Relaxed structures: Zn2OSe

Films of Zn2OSe with (110) faces were cut to different thicknesses. Each has the bulk's composition, and bare surfaces. Indices refer to the conventional cell of the ordered crystal (I-42d). The in-plane lattice was held at the bulk's, and all atoms relaxed.

Zn2OSe (I-42d), relaxed in PBEsol (VASP):
{"group": "I-42d", "cell": {"a": 5.087, "c": 10.088}, "sites": [["O", "4a", 0, 0, 0], ["Se", "4b", 0, 0, 0.5], ["Zn", "8d", 0.1771, 0.75, 0.125]]}

The (110) surface of Zn2OSe (I-42d), 3.6 Å film, relaxed in HSE06 (VASP):
8
Lattice="6.2294 0.0182 0 -2.0042 5.8983 0 0 0 15.3241" pbc="T T F"
Se 1.272 5.813 6.229
O -0.806 2.802 7.237
Zn 0.846 3.72 7.286
Zn 5.081 0.968 7.381
Zn 1.966 0.959 7.943
Zn 3.96 3.729 8.038
O 2.309 2.811 8.087
Se -1.843 5.804 9.095

The (110) surface of Zn2OSe (I-42d), 3.6 Å film, relaxed in PBEsol (VASP):
8
Lattice="6.1954 -0.0041 0 -2.0142 5.8588 0 0 0 15.3241" pbc="T T F"
Se 1.258 5.76 6.227
O -0.824 2.787 7.215
Zn 0.825 3.695 7.299
Zn 5.051 0.934 7.413
Zn 1.953 0.936 7.911
Zn 3.923 3.693 8.025
O 2.274 2.785 8.109
Se -1.84 5.762 9.097

The (110) surface of Zn2OSe (I-42d), 3.6 Å film, relaxed in r2SCAN (VASP):
8
Lattice="6.222 -0.0156 0 -2.0337 5.8802 0 0 0 15.3241" pbc="T T F"
Se 1.249 5.777 6.23
O -0.83 2.795 7.242
Zn 0.822 3.702 7.292
Zn 5.072 0.929 7.408
Zn 1.961 0.937 7.916
Zn 3.933 3.694 8.032
O 2.281 2.787 8.082
Se -1.862 5.785 9.094

The (110) surface of Zn2OSe (I-42d), 5.4 Å film, relaxed in HSE06 (VASP):
12
Lattice="6.2294 0.0182 0 -2.0042 5.8983 0 0 0 17.1236" pbc="T T F"
Se 1.048 5.886 6.245
Zn 5.047 1.033 6.889
O -0.816 2.839 7.162
Zn 0.899 3.671 7.178
Zn 2.323 0.86 8.548
O 2.188 2.905 8.562
Zn 4.165 3.44 8.575
Se -1.882 5.811 8.562
Zn 1.045 3.874 9.945
O 1.275 5.767 9.961
Zn 4.886 0.808 10.235
Se -1.002 3.015 10.878

The (110) surface of Zn2OSe (I-42d), 5.4 Å film, relaxed in PBEsol (VASP):
12
Lattice="6.1954 -0.0041 0 -2.0142 5.8588 0 0 0 17.1236" pbc="T T F"
Se 1.018 5.834 6.247
Zn 5 1.008 6.939
O -0.829 2.838 7.159
Zn 0.886 3.653 7.213
Zn 2.327 0.836 8.521
O 2.179 2.864 8.562
Zn 4.146 3.383 8.603
Se -1.881 5.764 8.562
Zn 1.013 3.831 9.911
O 1.228 5.718 9.965
Zn 4.85 0.799 10.185
Se -1.007 2.999 10.876

The (110) surface of Zn2OSe (I-42d), 5.4 Å film, relaxed in r2SCAN (VASP):
12
Lattice="6.222 -0.0156 0 -2.0337 5.8802 0 0 0 17.1236" pbc="T T F"
Se 1.026 5.853 6.235
Zn 5.025 1.02 6.923
O -0.821 2.853 7.193
Zn 0.899 3.664 7.203
Zn 2.318 0.836 8.516
O 2.182 2.87 8.562
Zn 4.149 3.401 8.607
Se -1.916 5.796 8.562
Zn 1.014 3.825 9.92
O 1.223 5.716 9.93
Zn 4.854 0.781 10.201
Se -1.015 2.995 10.888

The (110) surface of Zn2OSe (I-42d), 7.2 Å film, relaxed in HSE06 (VASP):
16
Lattice="6.2294 0.0182 0 -2.0042 5.8983 0 0 0 18.9231" pbc="T T F"
Se 1.031 5.886 6.404
Zn 5.071 1.054 6.876
O -0.858 2.883 6.915
Zn 0.84 3.64 7.305
Zn 4.083 3.507 8.248
Zn 2.359 0.86 8.625
O 2.183 2.924 8.583
Se -1.925 5.851 8.578
Se -0.923 2.902 10.345
Zn 1.357 3.809 10.298
O 1.181 5.874 10.341
Zn 5.085 0.558 10.675
Zn 1.843 0.691 11.618
Zn 4.069 4.003 12.047
O -1.86 5.832 12.008
Se 2.033 2.937 12.519

The (110) surface of Zn2OSe (I-42d), 7.2 Å film, relaxed in PBEsol (VASP):
16
Lattice="6.1954 -0.0041 0 -2.0142 5.8588 0 0 0 18.9231" pbc="T T F"
Se 0.994 5.834 6.432
Zn 5.021 1.031 6.948
O -0.869 2.878 6.897
Zn 0.818 3.616 7.353
Zn 4.056 3.456 8.249
Zn 2.358 0.841 8.634
O 2.169 2.888 8.591
Se -1.927 5.806 8.604
Se -0.92 2.877 10.319
Zn 1.351 3.77 10.289
O 1.162 5.817 10.332
Zn 5.063 0.527 10.674
Zn 1.825 0.686 11.57
Zn 4.014 3.961 11.975
O -1.876 5.808 12.027
Se 2.001 2.904 12.491

The (110) surface of Zn2OSe (I-42d), 7.2 Å film, relaxed in r2SCAN (VASP):
16
Lattice="6.222 -0.0156 0 -2.0337 5.8802 0 0 0 18.9231" pbc="T T F"
Se 0.995 5.842 6.417
Zn 5.042 1.027 6.908
O -0.872 2.886 6.922
Zn 0.829 3.614 7.338
Zn 4.062 3.468 8.25
Zn 2.357 0.84 8.624
O 2.171 2.892 8.594
Se -1.958 5.838 8.582
Se -0.941 2.898 10.341
Zn 1.34 3.78 10.299
O 1.154 5.832 10.329
Zn 5.079 0.528 10.673
Zn 1.846 0.673 11.585
Zn 4.025 3.968 12.015
O -1.889 5.826 12.001
Se 2.012 2.902 12.506
